Crystal record: BiSb2Se3 (P3m1)

BiSb2Se3 was built from BiSb2Te3 (P3m1; itself made from SbTe by substitution) by replacing Te by Se.

The geometry is from PBE+D3(BJ) (VASP, 450 eV cutoff) under symmetry constraints.

Computing times, on virtual CPUs of a shared server
Method | k-points | One run
PBE+D3(BJ) (VASP) | 8×8×1 | 3.6 min on 2 CPUs
r2SCAN+rVV10 (VASP) | 8×8×1 | 24 min on 8 CPUs
One run is the wall time to compute the 12-atom cell from scratch, at fixed geometry with those k-points, plus any analysis of its bands, orbitals and charges, which differs between methods.

Property | PBE+D3(BJ)
Formation energy (eV/atom) | −0.276
Volume per atom (Å³) | 27.63

It has no band gap in PBE+D3(BJ).

The crystal is trigonal (P3m1). Its primitive cell in extended XYZ format, in Å:
12
Lattice="2.067 -3.5802 0 2.067 3.5802 0 0 0 22.3974" pbc="T T T"
Sb 0 0 19.557
Sb 2.067 1.193 15.957
Sb 2.067 -1.193 12.121
Sb 2.067 1.193 10.503
Se 2.067 -1.193 1.103
Se 2.067 1.193 21.052
Se 2.067 -1.193 17.74
Se 2.067 1.193 4.614
Se 0 0 8.115
Se 0 0 14.429
Bi 0 0 2.678
Bi 2.067 -1.193 6.514

Bi has 6 Se at 2.86 to 3.07 Å.